Relaxed structures: GaAl4N5

A uniaxial stress strained GaAl4N5 along [110]. Positive strain is tensile. Indices refer to the conventional cell of the ordered crystal (I-4). On the cubic axes of the simpler crystal in which Al and Ga aren't told apart, [110] is of the type <210>. The atoms and the rest of the lattice relaxed, so that the only stress is the imposed one.

GaAl4N5 (I-4), relaxed in PBEsol (VASP):
{"group": "I-4", "cell": {"a": 6.958, "c": 4.402}, "sites": [["Al", "8g", 0.0995, 0.1989, 0.7502], ["Ga", "2c", 0, 0.5, 0.25], ["N", "2a", 0, 0, 0], ["N", "8g", 0.1028, 0.7045, 0.5068]]}

GaAl4N5 (I-4), relaxed in PBEsol+D3(BJ) (SIESTA):
{"group": "I-4", "cell": {"a": 6.934, "c": 4.387}, "sites": [["Al", "8g", 0.0994, 0.1988, 0.7502], ["Ga", "2c", 0, 0.5, 0.25], ["N", "2a", 0, 0, 0], ["N", "8g", 0.103, 0.7047, 0.5072]]}

GaAl4N5 (I-4), +1% uniaxial strain along [110], relaxed in PBEsol (VASP):
{"group": "C2", "cell": {"a": 9.83, "b": 4.38, "c": 6.971, "beta": 134.54}, "sites": [["Al", "4c", 0.0995, 0.2494, 0.2984], ["Al", "4c", 0.1989, 0.7498, 0.0995], ["Ga", "2b", 0, 0.7495, 0.5], ["N", "2a", 0, 0.0004, 0], ["N", "4c", 0.1027, 0.4936, 0.8072], ["N", "4c", 0.2044, 0.0072, 0.6016]]}

GaAl4N5 (I-4), +1% uniaxial strain along [110], relaxed in PBEsol+D3(BJ) (SIESTA):
{"group": "C2", "cell": {"a": 9.796, "b": 4.365, "c": 6.947, "beta": 134.54}, "sites": [["Al", "4c", 0.0995, 0.2493, 0.2982], ["Al", "4c", 0.1988, 0.7498, 0.0994], ["Ga", "2b", 0, 0.7494, 0.5], ["N", "2a", 0, 0.0004, 0], ["N", "4c", 0.1029, 0.4932, 0.8077], ["N", "4c", 0.2046, 0.0077, 0.6016]]}

GaAl4N5 (I-4), +2% uniaxial strain along [110], relaxed in PBEsol (VASP):
{"group": "C2", "cell": {"a": 9.823, "b": 4.358, "c": 6.988, "beta": 134.11}, "sites": [["Al", "4c", 0.0995, 0.249, 0.2985], ["Al", "4c", 0.1989, 0.7494, 0.0995], ["Ga", "2b", 0, 0.749, 0.5], ["N", "2a", 0, 0.0008, 0], ["N", "4c", 0.1027, 0.494, 0.8072], ["N", "4c", 0.2043, 0.0078, 0.6015]]}

GaAl4N5 (I-4), +2% uniaxial strain along [110], relaxed in PBEsol+D3(BJ) (SIESTA):
{"group": "C2", "cell": {"a": 9.79, "b": 4.342, "c": 6.965, "beta": 134.11}, "sites": [["Al", "4c", 0.0995, 0.2488, 0.2983], ["Al", "4c", 0.1988, 0.7494, 0.0994], ["Ga", "2b", 0, 0.7489, 0.5], ["N", "2a", 0, 0.0009, 0], ["N", "4c", 0.1028, 0.4936, 0.8076], ["N", "4c", 0.2046, 0.0083, 0.6016]]}

GaAl4N5 (I-4), +3% uniaxial strain along [110], relaxed in PBEsol (VASP):
{"group": "C2", "cell": {"a": 9.819, "b": 4.334, "c": 7.011, "beta": 133.72}, "sites": [["Al", "4c", 0.0996, 0.2485, 0.2986], ["Al", "4c", 0.199, 0.749, 0.0996], ["Ga", "2b", 0, 0.7484, 0.5], ["N", "2a", 0, 0.0012, 0], ["N", "4c", 0.1026, 0.4943, 0.8071], ["N", "4c", 0.2043, 0.0083, 0.6015]]}

GaAl4N5 (I-4), +3% uniaxial strain along [110], relaxed in PBEsol+D3(BJ) (SIESTA):
{"group": "C2", "cell": {"a": 9.787, "b": 4.318, "c": 6.988, "beta": 133.73}, "sites": [["Al", "4c", 0.0995, 0.2483, 0.2984], ["Al", "4c", 0.1988, 0.7489, 0.0994], ["Ga", "2b", 0, 0.7483, 0.5], ["N", "2a", 0, 0.0014, 0], ["N", "4c", 0.1027, 0.494, 0.8075], ["N", "4c", 0.2045, 0.0089, 0.6016]]}

GaAl4N5 (I-4), +3% uniaxial strain along [110], other dimensions held, relaxed in PBEsol (VASP):
{"group": "C2", "cell": {"a": 9.84, "b": 4.402, "c": 7.063, "beta": 134.15}, "sites": [["Al", "4c", 0.0996, 0.2483, 0.2985], ["Al", "4c", 0.199, 0.7487, 0.0996], ["Ga", "2b", 0, 0.7481, 0.5], ["N", "2a", 0, 0.0015, 0], ["N", "4c", 0.1027, 0.4947, 0.8073], ["N", "4c", 0.2043, 0.0084, 0.6015]]}

GaAl4N5 (I-4), +3% uniaxial strain along [110], other dimensions held, relaxed in PBEsol+D3(BJ) (SIESTA):
{"group": "C2", "cell": {"a": 9.806, "b": 4.387, "c": 7.039, "beta": 134.15}, "sites": [["Al", "4c", 0.0995, 0.2481, 0.2983], ["Al", "4c", 0.1989, 0.7486, 0.0995], ["Ga", "2b", 0, 0.7479, 0.5], ["N", "2a", 0, 0.0017, 0], ["N", "4c", 0.1029, 0.4945, 0.8077], ["N", "4c", 0.2046, 0.0091, 0.6016]]}
